Relaxed structures: NbB2

One point defect at a time was put into NbB2: Nb vacancy; B interstitial; N interstitial. The perfect cell has 24 atoms. Its lattice was held, and the atoms relaxed.

A neutral Nb vacancy in NbB2 (P6/mmm), 24-atom cell, relaxed in r2SCAN (our DFT code):
{"group": "P6/mmm", "cell": {"a": 6.203, "c": 6.65}, "sites": [["B", "4h", "1/3", "2/3", 0.251], ["B", "12o", 0.1641, 0.3282, 0.2447], ["Nb", "1b", 0, 0, 0.5], ["Nb", "3f", 0, 0.5, 0], ["Nb", "3g", 0, 0.5, 0.5]]}

A neutral B interstitial in NbB2 (P6/mmm), 24-atom cell, relaxed in r2SCAN (our DFT code):
{"group": "P-6m2", "cell": {"a": 6.203, "c": 6.65}, "sites": [["B", "1b", 0, 0, 0.5], ["B", "1c", "1/3", "2/3", 0], ["B", "1d", "1/3", "2/3", 0.5], ["B", "2g", 0, 0, 0.1128], ["B", "3j", 0.0023, 0.5012, 0], ["B", "3j", 0.3148, 0.1574, 0], ["B", "3k", 0.335, 0.1675, 0.5], ["B", "3k", 0.5038, 0.0076, 0.5], ["Nb", "2i", "2/3", "1/3", 0.2448], ["Nb", "6n", 0.1739, 0.3477, 0.2711]]}

A neutral B interstitial in NbB2 (P6/mmm), 24-atom cell, relaxed in PBEsol (VASP):
{"group": "P-6m2", "cell": {"a": 6.189, "c": 6.578}, "sites": [["B", "1b", 0, 0, 0.5], ["B", "1c", "1/3", "2/3", 0], ["B", "1d", "1/3", "2/3", 0.5], ["B", "2g", 0, 0, 0.1144], ["B", "3j", 0.0016, 0.5008, 0], ["B", "3j", 0.3143, 0.1572, 0], ["B", "3k", 0.335, 0.1675, 0.5], ["B", "3k", 0.5037, 0.0074, 0.5], ["Nb", "2i", "2/3", "1/3", 0.2453], ["Nb", "6n", 0.1745, 0.349, 0.269]]}

A neutral N interstitial in NbB2 (P6/mmm), 24-atom cell, relaxed in r2SCAN (our DFT code):
{"group": "Cmm2", "cell": {"a": 6.203, "b": 10.743, "c": 6.65}, "sites": [["B", "4e", 0, 0.0843, 0.2576], ["B", "4e", 0, 0.1094, 0.7409], ["B", "4e", 0, 0.4167, 0.265], ["B", "4e", 0, 0.417, 0.7562], ["B", "8f", 0.2464, 0.3292, 0.7504], ["B", "8f", 0.2486, 0.1669, 0.2583], ["N", "2a", 0, 0, 0.8526], ["Nb", "4d", 0.2358, 0.5, 0.0311], ["Nb", "4d", 0.2494, 0.5, 0.4982], ["Nb", "4e", 0, 0.2544, 0.4971], ["Nb", "4e", 0, 0.2547, 0.0101]]}
